Relaxed structures: AcScO3

One point defect at a time was put into AcScO3: O vacancy (4-fold site); Ac-on-Sc antisite. The perfect cell has 30 atoms. Its lattice was held, and the atoms relaxed.

AcScO3 (Imma), relaxed in HSE06:
{"group": "Imma", "cell": {"a": 5.775, "b": 8.193, "c": 5.831}, "sites": [["Ac", "4e", 0, 0.25, 0.4891], ["O", "4e", 0, 0.25, 0.9132], ["O", "8g", 0.25, 0.0491, 0.25], ["Sc", "4a", 0, 0, 0]]}

AcScO3 (Imma), relaxed in r2SCAN+rVV10:
{"group": "Imma", "cell": {"a": 5.766, "b": 8.167, "c": 5.835}, "sites": [["Ac", "4e", 0, 0.25, 0.4909], ["O", "4e", 0, 0.25, 0.9157], ["O", "8g", 0.25, 0.0472, 0.25], ["Sc", "4a", 0, 0, 0]]}

A neutral O vacancy (4-fold site) in AcScO3 (Imma), 30-atom cell, relaxed in HSE06:
{"group": "C2", "cell": {"a": 18.28, "b": 8.193, "c": 5.831, "beta": 108.6}, "sites": [["Ac", "4c", 0.0827, 0.6624, 0.3274], ["Ac", "4c", 0.0836, 0.1651, 0.3423], ["Ac", "4c", 0.2489, 0.6676, 0.0108], ["O", "2a", 0, 0.4618, 0], ["O", "2b", 0, 0.3693, 0.5], ["O", "2b", 0, 0.9664, 0.5], ["O", "4c", 0.0801, 0.6686, 0.7515], ["O", "4c", 0.0848, 0.167, 0.9199], ["O", "4c", 0.1636, 0.8662, 0.1706], ["O", "4c", 0.166, 0.4674, 0.1698], ["O", "4c", 0.1679, 0.9639, 0.6735], ["O", "4c", 0.1689, 0.3717, 0.6755], ["O", "4c", 0.2478, 0.167, 0.411], ["Sc", "4c", 0.0835, 0.4157, 0.8354], ["Sc", "4c", 0.0835, 0.9185, 0.8335], ["Sc", "4c", 0.2497, 0.9166, 0.4994]]}

A neutral O vacancy (4-fold site) in AcScO3 (Imma), 30-atom cell, relaxed in PBEsol:
{"group": "C2", "cell": {"a": 18.183, "b": 8.141, "c": 5.816, "beta": 108.65}, "sites": [["Ac", "4c", 0.082, 0.6623, 0.3279], ["Ac", "4c", 0.0839, 0.1651, 0.3427], ["Ac", "4c", 0.248, 0.6677, 0.0095], ["O", "2a", 0, 0.4624, 0], ["O", "2b", 0, 0.3696, 0.5], ["O", "2b", 0, 0.9656, 0.5], ["O", "4c", 0.0798, 0.6687, 0.7528], ["O", "4c", 0.084, 0.1669, 0.9202], ["O", "4c", 0.1625, 0.8658, 0.1726], ["O", "4c", 0.1656, 0.4681, 0.171], ["O", "4c", 0.1684, 0.9638, 0.6765], ["O", "4c", 0.1697, 0.3717, 0.679], ["O", "4c", 0.2469, 0.167, 0.4098], ["Sc", "4c", 0.0833, 0.9187, 0.8344], ["Sc", "4c", 0.0835, 0.4151, 0.8362], ["Sc", "4c", 0.2497, 0.9166, 0.4994]]}

A neutral O vacancy (4-fold site) in AcScO3 (Imma), 30-atom cell, relaxed in r2SCAN:
{"group": "C2", "cell": {"a": 18.314, "b": 8.199, "c": 5.848, "beta": 108.62}, "sites": [["Ac", "4c", 0.0825, 0.1706, 0.3366], ["Ac", "4c", 0.0838, 0.668, 0.3258], ["Ac", "4c", 0.2484, 0.1657, 0.9877], ["O", "2a", 0, 0.4622, 0], ["O", "2a", 0, 0.8691, 0], ["O", "2b", 0, 0.3725, 0.5], ["O", "4c", 0.0804, 0.1648, 0.9065], ["O", "4c", 0.0842, 0.6664, 0.7503], ["O", "4c", 0.1631, 0.9656, 0.6545], ["O", "4c", 0.1657, 0.3672, 0.6607], ["O", "4c", 0.1683, 0.8708, 0.1613], ["O", "4c", 0.1693, 0.4603, 0.1611], ["O", "4c", 0.2475, 0.6663, 0.5825], ["Sc", "4c", 0.0834, 0.9148, 0.8329], ["Sc", "4c", 0.0835, 0.4178, 0.831], ["Sc", "4c", 0.2497, 0.9167, 0.4999]]}

A neutral O vacancy (4-fold site) in AcScO3 (Imma), 30-atom cell, relaxed in r2SCAN+rVV10:
{"group": "C2", "cell": {"a": 18.256, "b": 8.167, "c": 5.835, "beta": 108.64}, "sites": [["Ac", "4c", 0.0824, 0.6628, 0.3291], ["Ac", "4c", 0.084, 0.1657, 0.3418], ["Ac", "4c", 0.2483, 0.6676, 0.0082], ["O", "2a", 0, 0.4599, 0], ["O", "2b", 0, 0.3716, 0.5], ["O", "2b", 0, 0.9638, 0.5], ["O", "4c", 0.0801, 0.6685, 0.7552], ["O", "4c", 0.0844, 0.167, 0.9178], ["O", "4c", 0.1629, 0.8681, 0.1723], ["O", "4c", 0.1656, 0.4657, 0.171], ["O", "4c", 0.1683, 0.9615, 0.676], ["O", "4c", 0.1695, 0.3741, 0.6781], ["O", "4c", 0.2472, 0.167, 0.4132], ["Sc", "4c", 0.0832, 0.9186, 0.8346], ["Sc", "4c", 0.0835, 0.4156, 0.8361], ["Sc", "4c", 0.2496, 0.9167, 0.4995]]}

A neutral Ac-on-Sc antisite in AcScO3 (Imma), 30-atom cell, relaxed in HSE06:
30
Lattice="0 0 -5.8311 0 8.1931 0 8.6623 -4.0965 -2.9156" pbc="T T T"
Sc 8.635 0.006 -8.735
O 8.388 1.886 -8.103
O 4.353 -0.393 -7.282
O 4.307 4.483 -7.278
O 7.186 -0.406 -7.247
O 7.113 4.709 -7.154
O 5.631 2.046 -6.343
Ac 8.627 -1.886 -5.905
Ac 3.042 6.064 -5.897
Ac 0.087 0.006 -5.82
Sc 5.745 0.006 -5.82
Sc 5.769 4.103 -5.82
Ac 8.627 1.899 -5.734
Ac 3.042 2.142 -5.743
O 5.631 -2.033 -5.296
O 7.113 3.497 -4.485
O 4.353 0.406 -4.357
O 7.186 0.419 -4.393
O 4.307 3.723 -4.362
O 1.433 3.754 -4.365
O 1.58 0.717 -4.194
O 8.388 -1.873 -3.536
O 2.995 6.132 -3.481
Ac 5.715 2.002 -2.955
Ac 5.715 -1.989 -2.854
Sc 2.925 0.006 -2.904
Sc 2.892 4.103 -2.904
O 2.995 2.074 -2.327
O 1.58 -0.704 -1.614
O 1.433 4.452 -1.443

A neutral Ac-on-Sc antisite in AcScO3 (Imma), 30-atom cell, relaxed in PBEsol:
30
Lattice="0 0 -5.8157 0 8.1406 0 8.6137 -4.0703 -2.9079" pbc="T T T"
Sc 8.584 0.006 -8.712
O 8.292 1.88 -8.093
O 4.321 -0.39 -7.259
O 4.292 4.445 -7.259
O 7.142 -0.4 -7.227
O 7.089 4.674 -7.146
O 5.607 2.035 -6.318
Ac 8.566 -1.866 -5.88
Ac 3.032 6.014 -5.882
Ac 0.125 0.006 -5.804
Sc 5.708 0.006 -5.804
Sc 5.753 4.077 -5.804
Ac 8.566 1.879 -5.729
Ac 3.032 2.14 -5.726
O 5.607 -2.023 -5.29
O 7.089 3.48 -4.463
O 4.321 0.403 -4.35
O 7.142 0.413 -4.382
O 1.424 3.747 -4.356
O 4.292 3.708 -4.35
O 1.566 0.754 -4.161
O 8.292 -1.867 -3.516
O 2.992 6.092 -3.478
Ac 5.688 -1.981 -2.851
Sc 2.907 0.006 -2.897
Ac 5.688 1.994 -2.942
Sc 2.876 4.077 -2.897
O 2.992 2.062 -2.315
O 1.566 -0.741 -1.632
O 1.424 4.407 -1.437

A neutral Ac-on-Sc antisite in AcScO3 (Imma), 30-atom cell, relaxed in r2SCAN:
30
Lattice="0 0 -5.8481 0 8.1985 0 8.6775 -4.0993 -2.924" pbc="T T T"
Sc 8.65 0.006 -8.761
O 8.388 1.888 -8.138
O 4.359 -0.383 -7.301
O 7.198 -0.4 -7.267
O 4.314 4.475 -7.298
O 7.127 4.695 -7.182
O 5.652 2.049 -6.351
Ac 8.635 -1.886 -5.914
Ac 3.048 6.064 -5.91
Ac 0.107 0.006 -5.837
Sc 5.754 0.006 -5.837
Ac 8.635 1.899 -5.759
Ac 3.048 2.148 -5.763
Sc 5.783 4.106 -5.837
O 5.652 -2.036 -5.322
O 7.127 3.517 -4.491
O 4.359 0.396 -4.372
O 7.198 0.413 -4.406
O 4.314 3.737 -4.376
O 1.434 3.768 -4.378
O 1.582 0.727 -4.194
O 8.388 -1.875 -3.536
O 3.004 6.135 -3.488
Ac 5.727 2.007 -2.957
Ac 5.727 -1.994 -2.869
Sc 2.932 0.006 -2.913
Sc 2.895 4.106 -2.913
O 3.004 2.076 -2.338
O 1.582 -0.714 -1.631
O 1.434 4.443 -1.447

A neutral Ac-on-Sc antisite in AcScO3 (Imma), 30-atom cell, relaxed in r2SCAN+rVV10:
30
Lattice="0 0 -5.8351 0 8.1666 0 8.6491 -4.0833 -2.9175" pbc="T T T"
Sc 8.62 0.006 -8.741
O 8.347 1.884 -8.126
O 4.342 -0.379 -7.282
O 7.173 -0.396 -7.253
O 4.301 4.451 -7.282
O 7.109 4.663 -7.173
O 5.642 2.042 -6.33
Ac 8.598 -1.882 -5.896
Ac 3.036 6.037 -5.896
Ac 0.127 0.006 -5.824
Sc 5.735 0.006 -5.824
Ac 8.598 1.895 -5.751
Ac 3.036 2.143 -5.751
Sc 5.767 4.09 -5.824
O 5.642 -2.029 -5.317
O 7.109 3.517 -4.474
O 4.342 0.392 -4.365
O 7.173 0.409 -4.395
O 4.301 3.728 -4.366
O 1.428 3.76 -4.37
O 1.576 0.737 -4.174
O 8.347 -1.871 -3.521
O 2.996 6.111 -3.481
Ac 5.711 -1.992 -2.866
Sc 2.925 0.006 -2.906
Ac 5.711 2.005 -2.946
Sc 2.882 4.09 -2.906
O 2.996 2.068 -2.332
O 1.576 -0.724 -1.638
O 1.428 4.42 -1.442
